Computed properties of Ag7Bi3 (C2/m)

Ag7Bi3 was modelled from Ag7Sn3 (C2/m) by replacing Sn by In, then replacing In by Bi.

Method
Structure relaxed by r2SCAN in our DFT code. Relaxed separately: the hybrid HSE06 (our DFT code), PBEsol (our DFT code) and the machine-learned potential SevenNet-0.

Computing times, on virtual CPUs of a shared AMD EPYC server
Method | k-points | One run
r2SCAN (our DFT code) | 8×8×6 | 1.7 min on 2 CPUs
r2SCAN (VASP) | 8×8×6 | not given
PBEsol (our DFT code) | 8×8×6 | 1.9 min on 1 CPU
HSE06 (our DFT code) | 8×8×6 | 65 s on 16 CPUs
SevenNet-0 | n/a | under 1 s on 1 CPU
One run is the wall time to compute the 10-atom cell from scratch, at fixed geometry with those k-points, plus any analysis of its bands, orbitals and charges, which differs between methods.

HSE06 tends to make a metal's bands too wide and its moments too large, so a GGA is often nearer to measurement. The density of states is a broadened average over interpolated bands, and can be 20% or more from the value at the Fermi level itself.

Structure
The crystal is monoclinic (C2/m). Its primitive cell in extended XYZ format, in Å:
10
Lattice="7.9171 -2.1852 -0.0013 7.9171 2.1852 -0.0013 -1.3487 0 6.1601" pbc="T T T"
Ag 0 0 0
Ag 2.38 0 3.674
Ag 12.106 0 2.484
Ag 6.21 0 1.164
Ag 8.275 0 4.993
Ag 5.395 0 4.26
Ag 9.09 0 1.898
Bi -0.674 0 3.08
Bi 2.908 0 0.727
Bi 11.578 0 5.43

Properties
Property | r2SCAN | HSE06 | PBEsol | SevenNet-0
Formation energy (eV/atom) | 0.124 | 0.054 | 0.084 | 0.062
Volume per atom (Å³) | 21.31 | 21.49 | 20.42 | 22.40
Bulk modulus (GPa) | n/a | n/a | 85 | 50
Density of states at E_F (states/eV per atom) | 0.34 | 0.30 | 0.34 | n/a
Shear modulus (GPa) | n/a | n/a | 16 | 4
Debye temperature from elasticity (K) | n/a | n/a | 146 | 78
Highest phonon at Γ (cm⁻¹) | n/a | n/a | 124 | 115

It has no band gap in r2SCAN. It has none in HSE06 either.

Stability
At 0 K, PBEsol finds no imaginary vibration at the zone centre, though SevenNet-0 finds a vibration that is very soft or unstable. In r2SCAN it is unstable against its elements.